Relaxed structures: In3Ga5As7Sb

In In3Ga5As7Sb, a fraction x of the In atoms was replaced by Al. Every composition used one cell of 16 atoms with 3 of these sites, and the atoms and the lattice relaxed.

In3Ga5As7Sb (Pm), relaxed in PBEsol (GPAW):
{"group": "Pm", "cell": {"a": 7.224, "b": 4.157, "c": 13.848, "beta": 99.97}, "sites": [["As", "1a", 0.0629, 0, 0.1888], ["As", "1a", 0.3131, 0, 0.9507], ["As", "1a", 0.8239, 0, 0.4281], ["As", "1b", 0.0603, 0.5, 0.6755], ["As", "1b", 0.2919, 0.5, 0.424], ["As", "1b", 0.5628, 0.5, 0.1905], ["As", "1b", 0.8202, 0.5, 0.9548], ["Ga", "1a", 0.0034, 0, 0.0096], ["Ga", "1a", 0.7516, 0, 0.2459], ["Ga", "1b", 0.2446, 0.5, 0.244], ["Ga", "1b", 0.5008, 0.5, 0.0073], ["Ga", "1b", 0.9956, 0.5, 0.4917], ["In", "1a", 0.2376, 0, 0.7574], ["In", "1a", 0.4959, 0, 0.4832], ["In", "1b", 0.7742, 0.5, 0.7639], ["Sb", "1a", 0.5612, 0, 0.6845]]}

AlIn2Ga5As7Sb (Pm), relaxed in PBEsol (GPAW):
{"group": "Pm", "cell": {"a": 7.148, "b": 4.122, "c": 13.763, "beta": 99.99}, "sites": [["Al", "1a", 0.4942, 0, 0.4813], ["As", "1a", 0.0638, 0, 0.1908], ["As", "1a", 0.3143, 0, 0.9498], ["As", "1a", 0.8124, 0, 0.4311], ["As", "1b", 0.0595, 0.5, 0.6762], ["As", "1b", 0.3072, 0.5, 0.43], ["As", "1b", 0.5632, 0.5, 0.1907], ["As", "1b", 0.819, 0.5, 0.953], ["Ga", "1a", 0.0039, 0, 0.0098], ["Ga", "1a", 0.7509, 0, 0.2482], ["Ga", "1b", 0.2478, 0.5, 0.2479], ["Ga", "1b", 0.5013, 0.5, 0.0076], ["Ga", "1b", 0.9959, 0.5, 0.4926], ["In", "1a", 0.2412, 0, 0.7559], ["In", "1b", 0.7673, 0.5, 0.7609], ["Sb", "1a", 0.558, 0, 0.6741]]}

Al2InGa5As7Sb (Pm), relaxed in PBEsol (GPAW):
{"group": "Pm", "cell": {"a": 7.094, "b": 4.091, "c": 13.631, "beta": 100.16}, "sites": [["Al", "1a", 0.237, 0, 0.7548], ["Al", "1a", 0.4964, 0, 0.4844], ["As", "1a", 0.0641, 0, 0.1898], ["As", "1a", 0.3085, 0, 0.9402], ["As", "1a", 0.8157, 0, 0.434], ["As", "1b", 0.0764, 0.5, 0.6838], ["As", "1b", 0.3098, 0.5, 0.431], ["As", "1b", 0.5612, 0.5, 0.1884], ["As", "1b", 0.817, 0.5, 0.952], ["Ga", "1a", 0.0033, 0, 0.0075], ["Ga", "1a", 0.7509, 0, 0.2483], ["Ga", "1b", 0.0018, 0.5, 0.497], ["Ga", "1b", 0.2481, 0.5, 0.2481], ["Ga", "1b", 0.4963, 0.5, 0.0029], ["In", "1b", 0.7685, 0.5, 0.7591], ["Sb", "1a", 0.5449, 0, 0.6786]]}

Al3Ga5As7Sb (Pm), relaxed in PBEsol (GPAW):
{"group": "Pm", "cell": {"a": 7.035, "b": 4.068, "c": 13.481, "beta": 100.08}, "sites": [["Al", "1a", 0.2375, 0, 0.7541], ["Al", "1a", 0.4965, 0, 0.4894], ["Al", "1b", 0.7678, 0.5, 0.7574], ["As", "1a", 0.0629, 0, 0.1881], ["As", "1a", 0.3103, 0, 0.9398], ["As", "1a", 0.8133, 0, 0.4348], ["As", "1b", 0.0642, 0.5, 0.6874], ["As", "1b", 0.309, 0.5, 0.4335], ["As", "1b", 0.5622, 0.5, 0.1872], ["As", "1b", 0.8165, 0.5, 0.9423], ["Ga", "1a", 0.0011, 0, 0.0037], ["Ga", "1a", 0.7506, 0, 0.2483], ["Ga", "1b", 0.2481, 0.5, 0.248], ["Ga", "1b", 0.4996, 0.5, 0.0003], ["Ga", "1b", 0.9987, 0.5, 0.4989], ["Sb", "1a", 0.5616, 0, 0.6867]]}
